Relaxed structures: In3AlP3As

The P and As atoms of In3AlP3As were arranged in different patterns on the sites that they share. All patterns used one cell of 16 atoms with 8 of these sites, and the atoms and the lattice relaxed.

In3AlP3As (Cm), relaxed in PBEsol (VASP):
{"group": "Cm", "cell": {"a": 8.249, "b": 8.231, "c": 7.115, "beta": 125.26}, "sites": [["Al", "2a", 0.4911, 0.5, 0.9946], ["As", "2a", 0.3561, 0, 0.239], ["In", "2a", 0.0043, 0.5, 0.9974], ["In", "4b", 0.0029, 0.2447, 0.5044], ["P", "2a", 0.3826, 0.5, 0.2392], ["P", "4b", 0.3801, 0.2625, 0.7605]]}

In3AlP3As (P1), relaxed in PBEsol (VASP):
16
Lattice="0.0073 -4.1157 -5.8076 0.0011 4.1226 -5.8124 8.2427 0.0075 0.0178" pbc="T T T"
P 1.9 0.005 -10.26
P 6.261 0.009 -10.251
In 6.147 -2.006 -8.695
In 6.192 2.033 -8.724
P 8.214 -2.156 -7.213
P 4.06 -1.952 -7.23
As 4.06 1.962 -7.227
P 8.214 2.182 -7.21
In 8.24 0.017 -5.86
In 4.08 -4.071 -5.797
Al 4.016 -0.044 -5.827
P 2.099 0.006 -4.444
As 6.038 0.011 -4.439
In 1.968 -2.05 -2.969
In 2.006 2.062 -2.945
Al 8.198 0.007 -0.02

In3AlP3As (Aem2), relaxed in PBEsol (VASP):
{"group": "Aem2", "cell": {"a": 8.249, "b": 8.229, "c": 11.623}, "sites": [["Al", "4c", 0.2575, 0.25, 0.7555], ["As", "4c", 0.0138, 0.25, 0.6335], ["In", "4a", 0, 0, 0.4964], ["In", "4b", 0.5, 0, 0.0047], ["In", "4c", 0.2554, 0.25, 0.2541], ["P", "4c", 0.4874, 0.25, 0.633], ["P", "8d", 0.254, 0.0126, 0.8726]]}

In3AlP3As (Amm2), relaxed in PBEsol (VASP):
{"group": "Amm2", "cell": {"a": 8.236, "b": 8.243, "c": 11.623}, "sites": [["Al", "2a", 0, 0, 0.4957], ["Al", "2b", 0.5, 0, 0.004], ["As", "4d", 0, 0.2366, 0.6228], ["In", "2a", 0, 0, 0.9976], ["In", "2b", 0.5, 0, 0.5054], ["In", "8f", 0.2561, 0.2499, 0.255], ["P", "4c", 0.2412, 0, 0.383], ["P", "4c", 0.266, 0, 0.8832], ["P", "4e", 0.5, 0.2367, 0.1221]]}
